Relaxed structures: Si2CGe

One point defect at a time was put into Si2CGe: Si-on-C antisite; C-on-Si antisite (3-fold site). The perfect cell has 36 atoms. Its lattice was held, and the atoms relaxed.

A neutral Si-on-C antisite in Si2CGe (P3m1), 36-atom cell, relaxed in PBE (VASP):
{"group": "R3m", "cell": {"a": 10.375, "c": 17.871}, "sites": [["C", "3a", 0, 0, 0.4294], ["C", "3a", 0, 0, 0.7659], ["C", "18c", 0.009, 0.3382, 0.4304], ["Ge", "9b", 0.2166, 0.4333, 0.9374], ["Ge", "9b", 0.2195, 0.439, 0.5993], ["Ge", "9b", 0.2214, 0.1107, 0.5996], ["Si", "3a", 0, 0, 0.0979], ["Si", "3a", 0, 0, 0.2249], ["Si", "3a", 0, 0, 0.5368], ["Si", "3a", 0, 0, 0.8747], ["Si", "9b", 0.2066, 0.4132, 0.7314], ["Si", "9b", 0.2209, 0.1105, 0.735], ["Si", "9b", 0.2213, 0.4426, 0.0692], ["Si", "18c", 0.0004, 0.3342, 0.8704]]}

A neutral C-on-Si antisite (3-fold site) in Si2CGe (P3m1), 36-atom cell, relaxed in PBE (VASP):
{"group": "R3m", "cell": {"a": 10.375, "c": 17.871}, "sites": [["C", "3a", 0, 0, 0.2921], ["C", "9b", 0.0927, 0.1854, 0.3168], ["C", "9b", 0.1098, 0.2197, 0.9871], ["C", "9b", 0.1107, 0.2214, 0.6539], ["Ge", "3a", 0, 0, 0.1716], ["Ge", "3a", 0, 0, 0.4937], ["Ge", "3a", 0, 0, 0.8232], ["Ge", "18c", 0.0002, 0.3305, 0.4886], ["Si", "3a", 0, 0, 0.6263], ["Si", "3a", 0, 0, 0.9569], ["Si", "9b", 0.1061, 0.2121, 0.0955], ["Si", "9b", 0.1073, 0.2145, 0.4234], ["Si", "9b", 0.1095, 0.5548, 0.4269], ["Si", "18c", 0.0089, 0.3398, 0.9573]]}
